Crystal record: Ni6PtPd (Fm-3m)

This crystal was built from Fe6PtPd (Fm-3m; itself made from Fe3Pd by substitution) by replacing Fe by Ni.

The geometry is from PBEsol (Quantum ESPRESSO, 45 Ry cutoff) under symmetry constraints. Single-point runs followed with v2-sregTM (VASP). Values from the machine-learned potential PET-OMat-S and r2SCAN (GPAW) follow a separate relaxation.

Computing times, on virtual CPUs of a shared Intel Xeon server
Method | k-points | One run
PBEsol (Quantum ESPRESSO) | 8×8×8 | 96 s on 8 CPUs
v2-sregTM (VASP) | 8×8×8 | not given
r2SCAN (GPAW) | 8×8×8 | not given
PET-OMat-S | n/a | under 1 s on 1 CPU
PBEsol+DMFT (w2dynamics) | 14×14×14 | not given
One run is the wall time to compute the 8-atom cell from scratch, at fixed geometry with those k-points, plus any analysis of its bands, orbitals and charges, which differs between methods. DMFT's k-points and times are for primitive cells, which can have fewer atoms, and one run covers its bands and all the iterations of its loop.

v2-sregTM is a simplified and regularised form of Tao and Mo's meta-GGA. The density of states is a broadened average over interpolated bands, and can be 20% or more from the value at the Fermi level itself. The spins were started parallel, and another order may lie lower.

data_Ni6PtPd
_symmetry_space_group_name_H-M 'Fm-3m'
_symmetry_Int_Tables_number 225
_cell_length_a 7.184
_cell_length_b 7.184
_cell_length_c 7.184
_cell_angle_alpha 90
_cell_angle_beta 90
_cell_angle_gamma 90
loop_
_atom_site_label
_atom_site_fract_x
_atom_site_fract_y
_atom_site_fract_z
Ni1 0 0.25 0.25
Pd1 0 0 0
Pt1 0 0 0.5

Property | PBEsol | PET-OMat-S | v2-sregTM | r2SCAN
Formation energy (eV/atom) | −0.021 | −0.028 | n/a | −0.024
Spin moment per atom (μB) | 0.59 | n/a | 0.59 | 0.70
Volume per atom (Å³) | 11.59 | 12.05 | n/a | 11.90
Bulk modulus (GPa) | n/a | 197 | n/a | n/a
Density of states at E_F (states/eV per atom) | 1.59 | n/a | 1.23 | 1.12

It has no band gap in PBEsol, and the states at the Fermi level are mainly Ni d. The hybrid HSE06 in the program VASP has no result, as it failed a test of convergence. Dynamical mean-field theory (PBEsol+DMFT in w2dynamics; U = 8.5 eV and J = 0.93 eV on Ni d; U = 5.1 eV and J = 0.7 eV on Pd d) describes the paramagnet at 600 K. Such results depend on U and J. The paramagnet is a Fermi liquid. It has a mass enhancement of 2.2 and no large unscreened d moment.

At 0 K, PET-OMat-S finds no imaginary vibration in a supercell of 64 atoms.